Relaxed structures: Cd2Hg4ZnTe7

In Cd2Hg4ZnTe7, one Te atom in 21 (site 4 of 7) was replaced by Sb, I or Bi. All runs used one cell of 42 atoms, in which the atoms and the lattice relaxed.

Cd2Hg4ZnTe7 (Cm), relaxed in r2SCAN (our DFT code):
{"group": "Cm", "cell": {"a": 7.96, "b": 4.595, "c": 26.477, "beta": 95.75}, "sites": [["Cd", "2a", 0.1446, 0, 0.4338], ["Cd", "2a", 0.4297, 0, 0.2891], ["Hg", "2a", 0.0692, 0.5, 0.7077], ["Hg", "2a", 0.2145, 0.5, 0.1438], ["Hg", "2a", 0.2844, 0, 0.8533], ["Hg", "2a", 0.4995, 0.5, 0.9986], ["Te", "2a", 0.0333, 0.5, 0.5998], ["Te", "2a", 0.1088, 0, 0.3263], ["Te", "2a", 0.1788, 0.5, 0.0364], ["Te", "2a", 0.2486, 0, 0.7458], ["Te", "2a", 0.3237, 0.5, 0.4709], ["Te", "2a", 0.3939, 0, 0.1816], ["Te", "2a", 0.4638, 0.5, 0.8912], ["Zn", "2a", 0.3573, 0.5, 0.5716]]}

Cd2Hg4ZnTe7 (Cm), relaxed in PBEsol (our DFT code):
{"group": "Cm", "cell": {"a": 7.886, "b": 4.552, "c": 26.236, "beta": 95.75}, "sites": [["Cd", "2a", 0.1445, 0, 0.4336], ["Cd", "2a", 0.4297, 0, 0.2892], ["Hg", "2a", 0.0691, 0.5, 0.7075], ["Hg", "2a", 0.2146, 0.5, 0.1441], ["Hg", "2a", 0.2844, 0, 0.8532], ["Hg", "2a", 0.4995, 0.5, 0.9988], ["Te", "2a", 0.0333, 0.5, 0.5997], ["Te", "2a", 0.1087, 0, 0.3262], ["Te", "2a", 0.1789, 0.5, 0.0366], ["Te", "2a", 0.2487, 0, 0.7459], ["Te", "2a", 0.3236, 0.5, 0.4707], ["Te", "2a", 0.3939, 0, 0.1817], ["Te", "2a", 0.4639, 0.5, 0.8913], ["Zn", "2a", 0.3572, 0.5, 0.5716]]}

Cd2Hg4ZnTe7 (Cm), relaxed in SG4 (VASP):
{"group": "Cm", "cell": {"a": 7.889, "b": 4.553, "c": 26.251, "beta": 95.75}, "sites": [["Cd", "2a", 0.1442, 0, 0.4338], ["Cd", "2a", 0.4297, 0, 0.2891], ["Hg", "2a", 0.0692, 0.5, 0.7074], ["Hg", "2a", 0.2148, 0.5, 0.144], ["Hg", "2a", 0.2844, 0, 0.8532], ["Hg", "2a", 0.4996, 0.5, 0.9987], ["Te", "2a", 0.0331, 0.5, 0.5996], ["Te", "2a", 0.1088, 0, 0.3263], ["Te", "2a", 0.179, 0.5, 0.0365], ["Te", "2a", 0.2488, 0, 0.7458], ["Te", "2a", 0.3234, 0.5, 0.4709], ["Te", "2a", 0.3941, 0, 0.1816], ["Te", "2a", 0.4639, 0.5, 0.8912], ["Zn", "2a", 0.357, 0.5, 0.5718]]}

Cd2Hg4ZnTe7 (Cm), relaxed in r2SCAN+D4 (our DFT code):
{"group": "Cm", "cell": {"a": 7.924, "b": 4.574, "c": 26.361, "beta": 95.75}, "sites": [["Cd", "2a", 0.0703, 0.5, 0.7109], ["Cd", "2a", 0.3554, 0.5, 0.5662], ["Hg", "2a", 0.0006, 0, 0.0014], ["Hg", "2a", 0.2156, 0.5, 0.1468], ["Hg", "2a", 0.2855, 0, 0.8563], ["Hg", "2a", 0.4309, 0, 0.2924], ["Te", "2a", 0.0363, 0, 0.1089], ["Te", "2a", 0.1061, 0.5, 0.8183], ["Te", "2a", 0.1763, 0, 0.529], ["Te", "2a", 0.2514, 0.5, 0.2542], ["Te", "2a", 0.3212, 0, 0.9636], ["Te", "2a", 0.3912, 0.5, 0.6736], ["Te", "2a", 0.4667, 0, 0.4003], ["Zn", "2a", 0.1427, 0, 0.4281]]}

Cd2Hg4ZnTe7 (Cm), relaxed in HSE06 (our DFT code):
{"group": "Cm", "cell": {"a": 7.965, "b": 4.598, "c": 26.441, "beta": 95.76}, "sites": [["Cd", "2a", 0.1445, 0, 0.4335], ["Cd", "2a", 0.4295, 0, 0.2885], ["Hg", "2a", 0.0696, 0.5, 0.7088], ["Hg", "2a", 0.2144, 0.5, 0.1434], ["Hg", "2a", 0.2846, 0, 0.8539], ["Hg", "2a", 0.4996, 0.5, 0.9987], ["Te", "2a", 0.0337, 0.5, 0.6008], ["Te", "2a", 0.1086, 0, 0.3257], ["Te", "2a", 0.1787, 0.5, 0.0359], ["Te", "2a", 0.2488, 0, 0.7462], ["Te", "2a", 0.3235, 0.5, 0.4706], ["Te", "2a", 0.3936, 0, 0.1807], ["Te", "2a", 0.4637, 0.5, 0.891], ["Zn", "2a", 0.3574, 0.5, 0.5721]]}

Sb substituting for Te (site 4 of 7) in Cd2Hg4ZnTe7 (Cm), 1 in 21, relaxed in r2SCAN (our DFT code):
42
Lattice="0.0006 -7.9521 0.0009 -6.887 -3.9755 -0.0009 2.2908 -1.3226 -26.3497" pbc="T T T"
Te -4.598 -7.948 -25.395
Te -0.003 -7.948 -25.379
Te -2.301 -3.975 -25.38
Hg -4.598 -7.948 -22.557
Hg -0.004 -7.948 -22.533
Hg -2.301 -3.974 -22.534
Te -4.595 -10.594 -21.562
Te -2.305 -6.627 -21.562
Te -0.002 -2.65 -21.561
Cd -4.596 -10.581 -18.703
Cd -2.317 -6.633 -18.703
Cd 0.011 -2.657 -18.702
Te -4.596 -5.28 -17.751
Te -2.285 -9.283 -17.749
Te -0.02 -5.307 -17.75
Cd -2.36 -9.24 -14.877
Cd -4.593 -5.372 -14.879
Cd 0.061 -5.264 -14.878
Te -0.002 -7.951 -13.964
Te -2.298 -3.974 -13.965
Sb -4.594 -7.95 -13.938
Zn -4.59 -7.952 -11.363
Zn 0 -7.952 -11.316
Zn -2.296 -3.975 -11.317
Te -4.591 -10.613 -10.542
Te -2.286 -6.621 -10.542
Te -0.009 -2.645 -10.543
Hg -4.591 -10.625 -7.737
Hg -2.276 -6.615 -7.737
Hg -0.021 -2.639 -7.738
Te -2.308 -9.27 -6.693
Te -4.592 -5.316 -6.694
Te 0.013 -5.293 -6.693
Hg -2.297 -9.276 -3.884
Hg -4.592 -5.304 -3.885
Hg 0.003 -5.299 -3.884
Te -4.59 -7.952 -2.856
Te 0.001 -7.951 -2.865
Te -2.296 -3.976 -2.866
Hg -4.587 -7.954 -0.027
Hg 0 -7.947 -0.038
Hg -2.3 -3.978 -0.039

Sb substituting for Te (site 4 of 7) in Cd2Hg4ZnTe7 (Cm), 1 in 21, relaxed in PBEsol (our DFT code):
42
Lattice="0.0006 -7.8796 0.0041 -6.8243 -3.9393 -0.0041 2.2514 -1.2999 -26.0821" pbc="T T T"
Te -4.575 -7.865 -25.136
Te -0.022 -7.865 -25.118
Te -2.298 -3.927 -25.122
Hg -4.572 -7.866 -22.326
Hg -0.021 -7.867 -22.302
Hg -2.296 -3.928 -22.306
Te -4.571 -10.488 -21.344
Te -2.301 -6.556 -21.344
Te -0.019 -2.615 -21.342
Cd -4.57 -10.474 -18.521
Cd -2.312 -6.564 -18.521
Cd -0.005 -2.623 -18.517
Te -2.282 -9.188 -17.568
Te -0.037 -5.25 -17.571
Te -4.571 -5.222 -17.575
Cd -2.341 -9.154 -14.735
Cd -4.563 -5.311 -14.744
Cd 0.044 -5.212 -14.74
Sb -4.564 -7.871 -13.802
Te -0.013 -7.871 -13.829
Te -2.289 -3.932 -13.833
Zn -4.549 -7.879 -11.234
Zn -0.005 -7.876 -11.196
Zn -2.281 -3.936 -11.2
Te -4.554 -10.511 -10.437
Te -2.272 -6.559 -10.437
Te -0.01 -2.62 -10.442
Hg -0.02 -2.615 -7.654
Hg -4.553 -10.521 -7.649
Hg -2.263 -6.554 -7.649
Te -2.289 -9.184 -6.624
Te -4.555 -5.264 -6.628
Te 0.007 -5.243 -6.624
Hg -2.277 -9.191 -3.836
Hg -4.552 -5.255 -3.84
Hg 0.001 -5.25 -3.836
Te -4.55 -7.879 -2.826
Te -0.001 -7.877 -2.831
Te -2.277 -3.939 -2.835
Hg -4.546 -7.881 -0.024
Hg 0.001 -7.876 -0.029
Hg -2.278 -3.941 -0.033

Sb substituting for Te (site 4 of 7) in Cd2Hg4ZnTe7 (Cm), 1 in 21, relaxed in SG4 (VASP):
42
Lattice="0.0006 -7.8809 0.0048 -6.8253 -3.9399 -0.0048 2.2476 -1.2976 -26.0851" pbc="T T T"
Te -4.58 -7.863 -25.142
Te -0.026 -7.864 -25.123
Te -2.303 -3.926 -25.128
Hg -4.577 -7.865 -22.333
Hg -0.025 -7.866 -22.307
Hg -2.301 -3.926 -22.312
Te -4.576 -10.487 -21.348
Te -2.306 -6.555 -21.348
Te -0.024 -2.613 -21.346
Cd -4.576 -10.472 -18.523
Cd -2.318 -6.562 -18.523
Cd -0.01 -2.621 -18.521
Te -2.287 -9.187 -17.564
Te -4.577 -5.219 -17.574
Te -0.043 -5.248 -17.569
Cd -2.343 -9.155 -14.731
Cd -4.566 -5.312 -14.742
Cd 0.043 -5.211 -14.738
Sb -4.568 -7.87 -13.794
Te -0.015 -7.87 -13.823
Te -2.292 -3.932 -13.828
Zn -4.546 -7.883 -11.225
Zn -0.002 -7.879 -11.19
Zn -2.278 -3.939 -11.195
Te -4.553 -10.514 -10.44
Te -2.271 -6.561 -10.44
Te -0.008 -2.622 -10.446
Hg -4.555 -10.525 -7.652
Hg -2.263 -6.554 -7.652
Hg -0.023 -2.614 -7.658
Te -2.292 -9.184 -6.628
Te -4.557 -5.265 -6.632
Te 0.007 -5.242 -6.627
Hg -2.278 -9.192 -3.839
Hg -4.554 -5.256 -3.844
Hg 0.001 -5.25 -3.839
Te -4.551 -7.88 -2.829
Te -0.002 -7.878 -2.834
Te -2.279 -3.939 -2.838
Hg -4.546 -7.883 -0.027
Hg 0 -7.876 -0.032
Hg -2.279 -3.942 -0.037

Sb substituting for Te (site 4 of 7) in Cd2Hg4ZnTe7 (Cm), 1 in 21, relaxed in r2SCAN+D4 (our DFT code):
42
Lattice="0.0011 -7.9135 0.0001 -6.8539 -3.9558 -0.0001 2.2847 -1.319 -26.2439" pbc="T T T"
Te -4.571 -7.911 -25.292
Te 0.002 -7.912 -25.274
Te -2.285 -3.958 -25.274
Hg -4.572 -7.911 -22.468
Hg 0 -7.912 -22.441
Hg -2.286 -3.957 -22.441
Te -4.569 -10.544 -21.472
Te -2.29 -6.597 -21.472
Te 0.003 -2.639 -21.472
Cd -4.57 -10.53 -18.627
Cd -2.303 -6.604 -18.627
Cd 0.016 -2.647 -18.627
Te -2.268 -9.241 -17.676
Te -4.57 -5.255 -17.677
Te -0.017 -5.285 -17.677
Cd -2.345 -9.197 -14.819
Cd -4.569 -5.346 -14.82
Cd 0.063 -5.24 -14.82
Sb -4.568 -7.913 -13.88
Te 0.002 -7.914 -13.909
Te -2.284 -3.957 -13.909
Zn -4.568 -7.914 -11.314
Zn 0.002 -7.914 -11.27
Zn -2.283 -3.957 -11.27
Te -4.567 -10.561 -10.503
Te -2.274 -6.59 -10.503
Te -0.007 -2.634 -10.504
Hg -4.568 -10.576 -7.71
Hg -2.262 -6.582 -7.71
Hg -0.021 -2.626 -7.711
Te -2.297 -9.225 -6.667
Te -4.568 -5.293 -6.667
Te 0.016 -5.268 -6.667
Hg -2.286 -9.231 -3.871
Hg -4.569 -5.279 -3.871
Hg 0.004 -5.273 -3.871
Te 0.002 -7.913 -2.854
Te -2.284 -3.957 -2.854
Te -4.567 -7.914 -2.842
Hg -4.565 -7.915 -0.026
Hg 0 -7.907 -0.04
Hg -2.29 -3.959 -0.04

Sb substituting for Te (site 4 of 7) in Cd2Hg4ZnTe7 (Cm), 1 in 21, relaxed in HSE06 (our DFT code):
42
Lattice="0.0013 -7.9515 0.0004 -6.8869 -3.9746 -0.0004 2.294 -1.3244 -26.3692" pbc="T T T"
Te -4.594 -7.949 -25.423
Te 0 -7.95 -25.415
Te -2.297 -3.975 -25.415
Hg -4.594 -7.948 -22.585
Hg -0.001 -7.949 -22.572
Hg -2.299 -3.974 -22.572
Te -4.592 -10.597 -21.606
Te -2.3 -6.626 -21.606
Te 0 -2.65 -21.606
Cd -4.592 -10.584 -18.749
Cd -2.311 -6.632 -18.749
Cd 0.011 -2.657 -18.749
Te -2.284 -9.282 -17.784
Te -4.593 -5.284 -17.785
Te -0.014 -5.307 -17.785
Cd -2.353 -9.242 -14.918
Cd -4.593 -5.367 -14.92
Cd 0.058 -5.265 -14.92
Te 0.001 -7.95 -13.974
Te -2.296 -3.976 -13.974
Sb -4.591 -7.951 -13.937
Zn -4.59 -7.951 -11.342
Zn 0.001 -7.951 -11.301
Zn -2.295 -3.976 -11.301
Te -4.59 -10.614 -10.516
Te -2.284 -6.62 -10.516
Te -0.01 -2.644 -10.516
Hg -4.59 -10.619 -7.703
Hg -2.279 -6.617 -7.703
Hg -0.014 -2.642 -7.704
Te -2.304 -9.271 -6.682
Te -4.59 -5.312 -6.682
Te 0.012 -5.295 -6.682
Hg -2.296 -9.276 -3.865
Hg -4.591 -5.302 -3.865
Hg 0.003 -5.3 -3.865
Te -4.59 -7.951 -2.86
Te 0.002 -7.951 -2.866
Te -2.295 -3.976 -2.866
Hg -4.589 -7.952 -0.028
Hg 0.001 -7.949 -0.034
Hg -2.298 -3.976 -0.035

I substituting for Te (site 4 of 7) in Cd2Hg4ZnTe7 (Cm), 1 in 21, relaxed in r2SCAN (our DFT code):
42
Lattice="0.0011 -8.029 -0.0001 -6.9539 -4.0136 0.0001 2.3186 -1.3387 -26.2612" pbc="T T T"
Te -4.633 -8.03 -25.357
Te 0.004 -8.031 -25.359
Te -2.315 -4.016 -25.359
Hg -4.632 -8.03 -22.534
Hg 0.004 -8.031 -22.537
Hg -2.314 -4.016 -22.537
Te -4.631 -10.707 -21.558
Te -2.313 -6.693 -21.558
Te 0.004 -2.679 -21.558
Cd -4.633 -10.733 -18.761
Cd -2.291 -6.678 -18.761
Cd -0.021 -2.664 -18.761
Te -2.331 -9.359 -17.761
Te -4.633 -5.373 -17.76
Te 0.02 -5.345 -17.76
Cd -2.131 -9.474 -14.985
Cd -0.187 -5.46 -14.985
Cd -4.637 -5.136 -14.985
I -4.635 -8.028 -13.974
Te 0 -8.029 -13.839
Te -2.318 -4.014 -13.839
Zn -0.001 -8.028 -11.105
Zn -2.319 -4.013 -11.105
Zn -4.637 -8.027 -10.886
Te -4.636 -10.702 -10.477
Te -2.321 -6.691 -10.477
Te 0 -2.676 -10.477
Hg -4.638 -10.707 -7.526
Hg -2.317 -6.686 -7.526
Hg -0.007 -2.672 -7.525
Te -2.321 -9.364 -6.673
Te -4.638 -5.353 -6.674
Te 0 -5.35 -6.674
Hg -2.319 -9.366 -3.782
Hg -4.637 -5.351 -3.782
Hg -0.001 -5.352 -3.782
Te -4.636 -8.028 -2.89
Te 0 -8.029 -2.89
Te -2.318 -4.014 -2.89
Hg -4.634 -8.029 -0.04
Hg 0.003 -8.03 -0.04
Hg -2.316 -4.015 -0.04

I substituting for Te (site 4 of 7) in Cd2Hg4ZnTe7 (Cm), 1 in 21, relaxed in PBEsol (our DFT code):
42
Lattice="-0.0155 -7.9405 0.0057 -6.869 -3.9837 -0.0057 2.2518 -1.3001 -26.0867" pbc="T T T"
Te -4.625 -7.929 -25.165
Te -0.051 -7.919 -25.164
Te -2.331 -3.954 -25.169
Hg -4.61 -7.938 -22.365
Hg -0.033 -7.929 -22.366
Hg -2.314 -3.965 -22.371
Te -4.623 -10.581 -21.395
Te -2.327 -6.605 -21.395
Te -0.036 -2.629 -21.394
Cd -4.615 -10.615 -18.62
Cd -2.294 -6.595 -18.62
Cd -0.052 -2.62 -18.619
Te -2.353 -9.241 -17.628
Te -4.611 -5.311 -17.635
Te -0.017 -5.266 -17.629
Cd -2.144 -9.361 -14.877
Cd -0.191 -5.383 -14.874
Cd -4.597 -5.101 -14.88
I -4.609 -7.938 -13.848
Te -0.035 -7.929 -13.734
Te -2.314 -3.963 -13.74
Zn -0.032 -7.931 -11.038
Zn -2.311 -3.965 -11.044
Zn -4.606 -7.94 -10.886
Te -4.617 -10.585 -10.413
Te -2.321 -6.609 -10.413
Te -0.028 -2.634 -10.413
Hg -4.6 -10.594 -7.526
Hg -2.305 -6.618 -7.526
Hg -0.012 -2.643 -7.524
Te -2.32 -9.26 -6.632
Te -4.598 -5.294 -6.639
Te -0.024 -5.286 -6.633
Hg -2.303 -9.269 -3.797
Hg -4.584 -5.303 -3.804
Hg -0.01 -5.294 -3.798
Te -4.598 -7.945 -2.857
Te -2.304 -3.97 -2.854
Te -0.024 -7.935 -2.849
Hg -4.583 -7.953 -0.044
Hg -6.864 -3.989 -0.047
Hg -2.288 -3.977 -0.041

I substituting for Te (site 4 of 7) in Cd2Hg4ZnTe7 (Cm), 1 in 21, relaxed in SG4 (VASP):
42
Lattice="-0.0005 -7.9534 0 -6.8876 -3.9772 0 2.2951 -1.3251 -25.9821" pbc="T T T"
Te -4.593 -7.953 -25.083
Te -0.002 -7.953 -25.087
Te -2.297 -3.976 -25.087
Hg -4.592 -7.954 -22.282
Hg 0 -7.954 -22.288
Hg -2.296 -3.977 -22.288
Te -4.592 -10.606 -21.326
Te -2.295 -6.627 -21.326
Te -0.001 -2.651 -21.326
Cd -4.593 -10.637 -18.549
Cd -2.269 -6.611 -18.549
Cd -0.029 -2.634 -18.549
Te -2.32 -9.266 -17.565
Te -4.593 -5.328 -17.565
Te 0.021 -5.289 -17.565
Cd -2.125 -9.378 -14.808
Cd -0.176 -5.402 -14.808
Cd -4.593 -5.101 -14.808
I -4.593 -7.953 -13.792
Te -0.002 -7.953 -13.673
Te -2.298 -3.976 -13.673
Zn 0.003 -7.956 -10.972
Zn -2.292 -3.979 -10.972
Zn -4.587 -7.957 -10.833
Te -4.589 -10.606 -10.371
Te -2.294 -6.63 -10.371
Te 0.005 -2.654 -10.371
Hg -4.594 -10.601 -7.473
Hg -2.301 -6.629 -7.473
Hg 0.001 -2.652 -7.474
Te -2.295 -9.28 -6.61
Te -4.594 -5.299 -6.611
Te -0.005 -5.303 -6.611
Hg -2.297 -9.279 -3.759
Hg -4.593 -5.301 -3.759
Hg -0.002 -5.302 -3.759
Te -4.593 -7.953 -2.865
Te -0.002 -7.953 -2.862
Te -2.297 -3.976 -2.862
Hg -4.593 -7.953 -0.046
Hg -0.001 -7.954 -0.043
Hg -2.296 -3.976 -0.043

I substituting for Te (site 4 of 7) in Cd2Hg4ZnTe7 (Cm), 1 in 21, relaxed in r2SCAN+D4 (our DFT code):
42
Lattice="0.0012 -7.9936 -0.0002 -6.9232 -3.9957 0.0002 2.3086 -1.3329 -26.1254" pbc="T T T"
Te -4.613 -7.994 -25.227
Te 0.003 -7.994 -25.231
Te -2.306 -3.997 -25.231
Hg -4.613 -7.994 -22.416
Hg 0.003 -7.994 -22.422
Hg -2.306 -3.997 -22.421
Te -4.612 -10.659 -21.446
Te -2.304 -6.662 -21.446
Te 0.002 -2.665 -21.446
Cd -4.614 -10.688 -18.66
Cd -2.28 -6.646 -18.66
Cd -0.025 -2.65 -18.66
Te -2.325 -9.315 -17.665
Te -4.614 -5.351 -17.664
Te 0.021 -5.319 -17.665
Cd -2.126 -9.43 -14.899
Cd -0.182 -5.434 -14.9
Cd -4.616 -5.118 -14.9
I -4.615 -7.993 -13.89
Te 0.001 -7.993 -13.76
Te -2.308 -3.996 -13.76
Zn 0.001 -7.993 -11.039
Zn -2.308 -3.996 -11.039
Zn -4.615 -7.992 -10.837
Te -4.615 -10.655 -10.426
Te -2.309 -6.662 -10.426
Te 0.002 -2.665 -10.426
Hg -4.615 -10.66 -7.493
Hg -2.305 -6.659 -7.493
Hg -0.003 -2.662 -7.492
Te -2.308 -9.325 -6.642
Te -4.615 -5.329 -6.642
Te 0.001 -5.328 -6.643
Hg -2.307 -9.325 -3.767
Hg -4.615 -5.328 -3.767
Hg 0 -5.329 -3.767
Te -4.615 -7.993 -2.88
Te 0.002 -7.994 -2.88
Te -2.307 -3.997 -2.88
Hg -4.615 -7.992 -0.044
Hg 0.001 -7.995 -0.044
Hg -2.306 -3.996 -0.044

I substituting for Te (site 4 of 7) in Cd2Hg4ZnTe7 (Cm), 1 in 21, relaxed in HSE06 (our DFT code):
42
Lattice="0.0008 -8.0006 0.0001 -6.9291 -3.9996 -0.0001 2.3087 -1.3329 -26.4928" pbc="T T T"
Te -4.619 -8 -25.557
Te 0.001 -8.001 -25.559
Te -2.309 -4 -25.559
Hg -4.619 -8 -22.736
Hg 0.001 -8.001 -22.738
Hg -2.309 -4 -22.739
Te -4.618 -10.668 -21.74
Te -2.308 -6.667 -21.74
Te 0.001 -2.667 -21.74
Cd -4.618 -10.692 -18.937
Cd -2.287 -6.655 -18.937
Cd -0.02 -2.655 -18.937
Te -2.323 -9.326 -17.917
Te -4.618 -5.351 -17.917
Te 0.016 -5.326 -17.917
Cd -2.125 -9.44 -15.14
Cd -0.187 -5.44 -15.14
Cd -4.621 -5.118 -15.14
I -4.62 -8 -14.078
Te 0 -8 -13.972
Te -2.311 -3.999 -13.973
Zn -0.001 -8 -11.233
Zn -2.311 -3.999 -11.233
Zn -4.621 -7.999 -11.022
Te -4.62 -10.668 -10.544
Te -2.309 -6.665 -10.544
Te -0.003 -2.665 -10.543
Hg -4.621 -10.67 -7.618
Hg -2.308 -6.663 -7.618
Hg -0.006 -2.663 -7.617
Te -2.313 -9.332 -6.706
Te -4.621 -5.334 -6.706
Te 0 -5.332 -6.706
Hg -2.31 -9.333 -3.828
Hg -4.62 -5.333 -3.829
Hg 0 -5.333 -3.828
Te -4.62 -8 -2.888
Te 0 -8.001 -2.888
Te -2.31 -4 -2.888
Hg -4.618 -8 -0.043
Hg 0.002 -8.002 -0.043
Hg -2.308 -4 -0.043

Bi substituting for Te (site 4 of 7) in Cd2Hg4ZnTe7 (Cm), 1 in 21, relaxed in r2SCAN (our DFT code) (doubtful: two programs disagree under PBEsol):
42
Lattice="-0.0019 -7.9658 0.0106 -6.8976 -3.9846 -0.0106 2.238 -1.2921 -26.3613" pbc="T T T"
Te -4.664 -7.93 -25.427
Te -0.061 -7.929 -25.394
Te -2.362 -3.95 -25.404
Hg -4.66 -7.932 -22.598
Hg -0.058 -7.934 -22.552
Hg -2.355 -3.951 -22.563
Te -4.659 -10.579 -21.593
Te -2.367 -6.61 -21.593
Te -0.056 -2.623 -21.584
Cd -4.66 -10.567 -18.747
Cd -2.378 -6.614 -18.747
Cd -0.044 -2.63 -18.734
Te -2.351 -9.265 -17.773
Te -4.659 -5.253 -17.794
Te -0.082 -5.288 -17.783
Cd -2.336 -9.274 -14.915
Cd -4.631 -5.311 -14.938
Cd -0.017 -5.283 -14.927
Te -2.337 -3.962 -13.957
Bi -4.642 -7.943 -13.941
Te -0.039 -7.945 -13.947
Zn -4.587 -7.974 -11.287
Zn -0.015 -7.959 -11.29
Zn -2.313 -3.976 -11.3
Te -4.612 -10.637 -10.518
Te -2.294 -6.622 -10.518
Te -0.019 -2.644 -10.537
Hg -4.611 -10.648 -7.7
Hg -2.284 -6.616 -7.7
Hg -0.038 -2.634 -7.719
Te -2.328 -9.278 -6.683
Te -4.614 -5.328 -6.691
Te 0.005 -5.29 -6.68
Hg -2.302 -9.293 -3.863
Hg -4.605 -5.317 -3.873
Hg 0.001 -5.303 -3.863
Te -4.601 -7.966 -2.856
Te -0.006 -7.96 -2.859
Te -2.307 -3.982 -2.87
Hg -4.591 -7.972 -0.024
Hg -0.001 -7.959 -0.03
Hg -2.305 -3.988 -0.041

Bi substituting for Te (site 4 of 7) in Cd2Hg4ZnTe7 (Cm), 1 in 21, relaxed in PBEsol (our DFT code) (doubtful: two programs disagree under PBEsol):
42
Lattice="0.0011 -7.8943 0.0067 -6.8372 -3.9462 -0.0067 2.241 -1.2939 -26.1059" pbc="T T T"
Te -4.598 -7.87 -25.172
Te -2.317 -3.927 -25.154
Te -0.036 -7.871 -25.148
Hg -4.594 -7.873 -22.364
Hg -0.032 -7.875 -22.332
Hg -2.312 -3.928 -22.339
Te -4.591 -10.498 -21.383
Te -2.319 -6.562 -21.383
Te -0.031 -2.613 -21.378
Cd -4.59 -10.487 -18.565
Cd -2.328 -6.569 -18.565
Cd -0.019 -2.62 -18.558
Te -2.3 -9.197 -17.608
Te -0.051 -5.254 -17.616
Te -4.592 -5.222 -17.623
Cd -2.3 -9.197 -14.783
Cd -4.581 -5.256 -14.8
Cd -0.016 -5.246 -14.793
Bi -4.585 -7.878 -13.817
Te -0.022 -7.879 -13.824
Te -2.303 -3.934 -13.831
Zn -4.554 -7.896 -11.168
Zn -0.009 -7.888 -11.184
Zn -2.289 -3.941 -11.191
Te -4.566 -10.535 -10.422
Te -2.274 -6.565 -10.422
Te -0.016 -2.622 -10.433
Hg -4.566 -10.545 -7.624
Hg -2.265 -6.561 -7.624
Hg -0.029 -2.614 -7.634
Te -2.3 -9.197 -6.618
Te -4.568 -5.277 -6.623
Te 0.008 -5.247 -6.617
Hg -2.282 -9.208 -3.822
Hg -4.563 -5.265 -3.829
Hg 0 -5.257 -3.822
Te -4.559 -7.893 -2.827
Te -0.002 -7.89 -2.831
Te -2.284 -3.946 -2.838
Hg -4.552 -7.897 -0.021
Hg 0.002 -7.89 -0.026
Hg -2.283 -3.95 -0.032

Bi substituting for Te (site 4 of 7) in Cd2Hg4ZnTe7 (Cm), 1 in 21, relaxed in SG4 (VASP):
42
Lattice="-0.0014 -7.9 0.0139 -6.841 -3.9512 -0.0139 2.2004 -1.2704 -26.0975" pbc="T T T"
Te -4.647 -7.851 -25.173
Te -2.363 -3.905 -25.154
Te -0.082 -7.851 -25.14
Hg -4.642 -7.855 -22.366
Hg -0.076 -7.857 -22.325
Hg -2.355 -3.907 -22.338
Te -4.64 -10.481 -21.383
Te -2.366 -6.543 -21.383
Te -0.077 -2.589 -21.372
Cd -4.636 -10.471 -18.565
Cd -2.373 -6.551 -18.565
Cd -0.064 -2.597 -18.551
Te -2.351 -9.177 -17.59
Te -4.638 -5.201 -17.624
Te -0.097 -5.233 -17.61
Cd -2.322 -9.194 -14.765
Cd -4.609 -5.248 -14.802
Cd -0.042 -5.235 -14.788
Bi -4.623 -7.866 -13.804
Te -0.052 -7.868 -13.808
Te -2.334 -3.923 -13.822
Zn -4.545 -7.911 -11.153
Zn -0.01 -7.894 -11.169
Zn -2.29 -3.946 -11.183
Te -4.571 -10.546 -10.416
Te -2.275 -6.57 -10.416
Te -0.012 -2.627 -10.441
Hg -4.575 -10.554 -7.615
Hg -2.271 -6.563 -7.615
Hg -0.034 -2.614 -7.638
Te -2.309 -9.201 -6.617
Te -4.579 -5.281 -6.628
Te 0.002 -5.245 -6.614
Hg -2.285 -9.215 -3.817
Hg -4.569 -5.272 -3.831
Hg -0.001 -5.258 -3.817
Te -4.566 -7.899 -2.828
Te -0.008 -7.893 -2.828
Te -2.291 -3.948 -2.842
Hg -4.557 -7.904 -0.02
Hg -0.002 -7.894 -0.021
Hg -2.286 -3.953 -0.035

Bi substituting for Te (site 4 of 7) in Cd2Hg4ZnTe7 (Cm), 1 in 21, relaxed in r2SCAN+D4 (our DFT code):
42
Lattice="-0.0024 -7.9302 0.0082 -6.8666 -3.9672 -0.0082 2.241 -1.2939 -26.2513" pbc="T T T"
Te -4.631 -7.902 -25.32
Te -0.049 -7.9 -25.287
Te -2.339 -3.94 -25.295
Hg -4.63 -7.902 -22.503
Hg -0.048 -7.904 -22.457
Hg -2.335 -3.94 -22.466
Te -4.628 -10.537 -21.501
Te -2.347 -6.586 -21.501
Te -0.046 -2.617 -21.493
Cd -4.629 -10.526 -18.667
Cd -2.358 -6.591 -18.667
Cd -0.033 -2.625 -18.655
Te -2.329 -9.231 -17.699
Te -0.071 -5.27 -17.709
Te -4.628 -5.236 -17.717
Cd -2.321 -9.236 -14.855
Cd -4.602 -5.292 -14.873
Cd -0.011 -5.264 -14.865
Bi -4.613 -7.912 -13.882
Te -0.032 -7.914 -13.891
Te -2.319 -3.949 -13.9
Zn -2.297 -3.961 -11.252
Zn -4.565 -7.94 -11.235
Zn -0.01 -7.926 -11.244
Te -4.586 -10.59 -10.477
Te -2.281 -6.596 -10.477
Te -0.014 -2.636 -10.494
Hg -4.586 -10.606 -7.67
Hg -2.267 -6.589 -7.67
Hg -0.034 -2.624 -7.687
Te -2.315 -9.239 -6.656
Te -4.588 -5.309 -6.662
Te 0.011 -5.268 -6.654
Hg -4.582 -5.295 -3.856
Hg -2.291 -9.253 -3.849
Hg 0.002 -5.281 -3.848
Te -2.295 -3.966 -2.857
Te -4.579 -7.932 -2.843
Te -0.005 -7.926 -2.849
Hg -4.572 -7.936 -0.023
Hg -0.003 -7.923 -0.032
Hg -2.296 -3.97 -0.04
